Crystal record: Sc2RuP (Amm2)

Sc2RuP was derived from La2RuP (Amm2) by replacing La by Sc.

Method
The geometry is from PBEsol (420 eV cutoff) under symmetry constraints. Values from the hybrid HSE06 follow a separate relaxation.

Computing times, on virtual CPUs of a shared AMD EPYC server
Method | k-points | One run
PBEsol | 9×10×10 | 29 s on 1 CPU
r2SCAN | 9×10×10 | 48 s on 1 CPU
HSE06 | 7×8×8 | 85 s on 2 CPUs
HSEsol | 7×8×8 | 70 s on 2 CPUs
PBEsol+DMFT (w2dynamics) | 10×10×10 | not given
One run is the wall time to compute the 4-atom cell from scratch, at fixed geometry with those k-points, plus any analysis of its bands, orbitals and charges, which differs between methods. DMFT's k-points and times are for primitive cells, which can have fewer atoms, and one run covers its bands and all the iterations of its loop.

A machine-learned potential finds that this structure, once disturbed, distorts and gains at least 17 meV per atom. The formation energy's elemental references include orthorhombic P. The plasma energy is the unscreened one, from the bands' slopes on the Fermi surface, which was sampled on a fine grid of its own, and not on the k-mesh. It is not the plasmon's energy, which is shifted by transitions between bands. Among metals that have been measured, Drude fits to optical data mostly come within 10% of such values for simple and noble metals. They are up to about 40% lower for transition metals and their compounds, and lower still for strongly correlated ones. The mean over directions is a root mean square. The product ρλ of resistivity and mean free path follows from the Fermi surface alone, which was sampled on a fine grid of its own, and not on the k-mesh. It assumes one mean free path λ for all electrons, and gives neither ρ nor λ by itself. The smaller it is, the less resistivity a thin film's or wire's surfaces add. As a guide to real films it is rough: among metals that have been measured, fits to resistivity against thickness match it for some, and are larger for most, at times tenfold. The mean over directions is a harmonic one. HSE06 tends to make a metal's bands too wide and its moments too large, so a GGA is often nearer to measurement.

Properties
Formation energy (eV/atom): PBEsol gives −0.953, HSE06 gives −1.068
Volume per atom (Å³): PBEsol gives 17.04, HSE06 gives 17.47
Drude plasma energy (mean over directions), in eV: PBEsol gives 3.25
Resistivity times mean free path, ρλ (mean over directions), in 10⁻¹⁶ Ω m²: PBEsol gives 17.1

It has no band gap in PBEsol, and the states at the Fermi level are mainly Sc d and Ru d. It has none in HSE06 or HSEsol either. Dynamical mean-field theory (PBEsol+DMFT in w2dynamics; U = 4.7 eV and J = 0.62 eV on Ru d; a static U of 2 eV on P p) describes the paramagnet at 600 K. Such results depend on U and J, and some true Mott insulators stay metals. The paramagnet is a Fermi liquid. It has a mass enhancement of 1.1 and no large unscreened d moment.

Stability
At 0 K, PBEsol finds no imaginary vibration at the zone centre.

Structure
The crystal is orthorhombic (Amm2). Its primitive cell in extended XYZ format, in Å:
4
Lattice="3.7655 0 0 0 1.8419 4.9148 0 -1.8419 4.9148" pbc="T T T"
P 1.883 0 4.321
Ru 0 0 2.817
Sc 0 0 0.029
Sc 1.883 0 7.089